Relaxed structures: Nb3W

Films of Nb3W with (0001) faces were cut to different thicknesses. Each has the bulk's composition, and bare surfaces. Indices refer to the conventional cell of the ordered crystal (R-3m). On the cubic axes of the simpler crystal in which Nb and W aren't told apart, (0001) is of the type {111}. The in-plane lattice was held at the bulk's, and all atoms relaxed.

Nb3W (R-3m), relaxed in PBEsol:
{"group": "R-3m", "cell": {"a": 9.173, "c": 2.788}, "sites": [["Nb", "9d", 0, 0.5, 0.5], ["W", "3b", 0, 0, 0.5]]}

The (0001) surface of Nb3W (R-3m), 3.7 Å film, relaxed in r2SCAN:
16
Lattice="9.2189 0 0 -4.6094 7.9838 0 0 0 15.7876" pbc="T T F"
Nb 2.129 1.229 6.694
Nb 7.09 1.229 6.694
Nb 4.609 5.526 6.694
W 0 5.323 6.765
Nb -2.295 3.998 7.554
Nb 2.295 3.998 7.554
Nb 0 7.972 7.554
W 0 0 7.889
W 4.609 2.661 7.898
Nb 0 2.673 8.234
Nb -2.295 6.647 8.234
Nb 2.295 6.647 8.234
W 0 5.323 9.023
Nb 2.481 1.432 9.093
Nb 6.738 1.432 9.093
Nb 4.609 5.12 9.093

The (0001) surface of Nb3W (R-3m), 3.7 Å film, relaxed in PBEsol:
16
Lattice="9.1728 0 0 -4.5864 7.9439 0 0 0 15.7876" pbc="T T F"
Nb 2.123 1.226 6.698
Nb 7.05 1.226 6.698
Nb 4.586 5.493 6.698
W 0 5.296 6.765
Nb -2.285 3.977 7.565
Nb 2.285 3.977 7.565
Nb 0 7.935 7.565
W 0 0 7.867
W 4.586 2.648 7.921
Nb 0 2.657 8.223
Nb -2.285 6.615 8.223
Nb 2.285 6.615 8.223
W 0 5.296 9.022
Nb 2.464 1.422 9.089
Nb 6.709 1.422 9.089
Nb 4.586 5.099 9.089

The (0001) surface of Nb3W (R-3m), 4.6 Å film, relaxed in r2SCAN:
20
Lattice="9.2189 0 0 -4.6094 7.9838 0 0 0 16.7168" pbc="T T F"
Nb 2.307 1.332 6.686
Nb 6.912 1.332 6.686
Nb 4.609 5.32 6.686
W 0 5.323 6.805
W 0 0 7.547
Nb 4.609 0.012 7.503
Nb 2.315 3.986 7.503
Nb 6.904 3.986 7.503
Nb 0 2.661 8.358
W 4.609 2.661 8.358
Nb -2.305 6.653 8.358
Nb 2.305 6.653 8.358
Nb 2.315 1.337 9.214
Nb 6.904 1.337 9.214
W 0 5.323 9.17
Nb 4.609 5.311 9.214
W 0 0 9.912
Nb 4.609 0.003 10.031
Nb 2.307 3.991 10.031
Nb 6.912 3.991 10.031

The (0001) surface of Nb3W (R-3m), 4.6 Å film, relaxed in PBEsol:
20
Lattice="9.1728 0 0 -4.5864 7.9439 0 0 0 16.7168" pbc="T T F"
Nb 2.299 1.327 6.697
Nb 6.874 1.327 6.697
Nb 4.586 5.29 6.697
W 0 5.296 6.808
W 0 0 7.546
Nb 4.586 0.012 7.504
Nb 2.304 3.966 7.504
Nb 6.869 3.966 7.504
Nb 0 2.648 8.358
W 4.586 2.648 8.358
Nb -2.293 6.62 8.358
Nb 2.293 6.62 8.358
Nb 2.304 1.33 9.213
Nb 6.869 1.33 9.213
W 0 5.296 9.171
Nb 4.586 5.284 9.213
W 0 0 9.909
Nb 4.586 0.006 10.02
Nb 2.299 3.969 10.02
Nb 6.874 3.969 10.02

The (0001) surface of Nb3W (R-3m), 5.6 Å film, relaxed in r2SCAN:
24
Lattice="9.2189 0 0 -4.6094 7.9838 0 0 0 17.6461" pbc="T T F"
Nb 2.284 1.319 6.712
Nb 6.935 1.319 6.712
Nb 4.609 5.346 6.712
W 0 5.323 6.895
Nb 4.609 0.03 7.468
Nb 2.331 3.977 7.468
Nb 6.888 3.977 7.468
W 0 0 7.589
Nb 0 2.697 8.265
W 4.609 2.661 8.306
Nb -2.274 6.635 8.265
Nb 2.274 6.635 8.265
W 0 5.323 9.34
Nb 2.336 1.349 9.381
Nb 6.883 1.349 9.381
Nb 4.609 5.287 9.381
W 0 0 10.057
Nb -2.279 4.007 10.178
Nb 2.279 4.007 10.178
Nb 0 7.954 10.178
W 4.609 2.661 10.751
Nb 0 2.637 10.934
Nb -2.325 6.665 10.934
Nb 2.325 6.665 10.934

The (0001) surface of Nb3W (R-3m), 5.6 Å film, relaxed in PBEsol:
24
Lattice="9.1728 0 0 -4.5864 7.9439 0 0 0 17.6461" pbc="T T F"
Nb 2.278 1.315 6.734
Nb 6.895 1.315 6.734
Nb 4.586 5.314 6.734
W 0 5.296 6.906
Nb 4.586 0.028 7.481
Nb 2.317 3.958 7.481
Nb 6.856 3.958 7.481
W 0 0 7.588
W 4.586 2.648 8.298
Nb 0 2.68 8.263
Nb -2.266 6.604 8.263
Nb 2.266 6.604 8.263
W 0 5.296 9.348
Nb 2.321 1.34 9.383
Nb 6.852 1.34 9.383
Nb 4.586 5.264 9.383
W 0 0 10.058
Nb -2.269 3.986 10.166
Nb 2.269 3.986 10.166
Nb 0 7.916 10.166
W 4.586 2.648 10.74
Nb 0 2.63 10.912
Nb -2.309 6.629 10.912
Nb 2.309 6.629 10.912
